Relaxed structures: MgGdGa

Films of MgGdGa with (10-10) faces were cut to different thicknesses. Each has the bulk's composition, and bare surfaces. Indices refer to the conventional cell of the ordered crystal (P-62m). The in-plane lattice was held at the bulk's, and all atoms relaxed.

MgGdGa (P-62m), spin-polarized, relaxed in PBEsol:
{"group": "P-62m", "cell": {"a": 7.249, "c": 4.419}, "sites": [["Ga", "1a", 0, 0, 0], ["Ga", "2d", "1/3", "2/3", 0.5], ["Gd", "3f", 0, 0.5749, 0], ["Mg", "3g", 0, 0.244, 0.5]]}

The (10-10) surface of MgGdGa (P-62m), 6.3 Å film, spin-polarized, relaxed in PBEsol:
9
Lattice="7.249 0 0 0 4.4195 0 0 0 18.3375" pbc="T T F"
Gd 1.949 0 6.704
Ga 0.054 2.21 7.192
Mg 4.582 2.21 7.574
Ga 3.609 0 9.169
Gd 6.648 0 9.169
Mg 1.944 2.21 9.169
Mg 4.582 2.21 10.763
Ga 0.054 2.21 11.145
Gd 1.949 0 11.633

The (10-10) surface of MgGdGa (P-62m), 18.8 Å film, spin-polarized, relaxed in PBEsol:
27
Lattice="7.249 0 0 0 4.4195 0 0 0 30.8945" pbc="T T F"
Gd 1.954 0 6.645
Ga 0.061 2.21 7.106
Mg 4.564 2.21 7.55
Ga 3.611 0 9.149
Gd 6.663 0 9.144
Mg 1.88 2.21 9.186
Mg 4.515 2.21 10.682
Ga 7.245 2.21 11.259
Gd 2.096 0 11.814
Gd 5.719 0 12.78
Ga 3.632 2.21 13.352
Mg 0.893 2.21 13.916
Ga 0.006 0 15.447
Gd 3.081 0 15.447
Mg 5.487 2.21 15.447
Mg 0.893 2.21 16.979
Ga 3.632 2.21 17.543
Gd 5.719 0 18.114
Gd 2.096 0 19.081
Ga 7.245 2.21 19.636
Mg 4.515 2.21 20.212
Ga 3.611 0 21.746
Mg 1.88 2.21 21.709
Gd 6.663 0 21.751
Mg 4.564 2.21 23.345
Ga 0.061 2.21 23.788
Gd 1.954 0 24.249
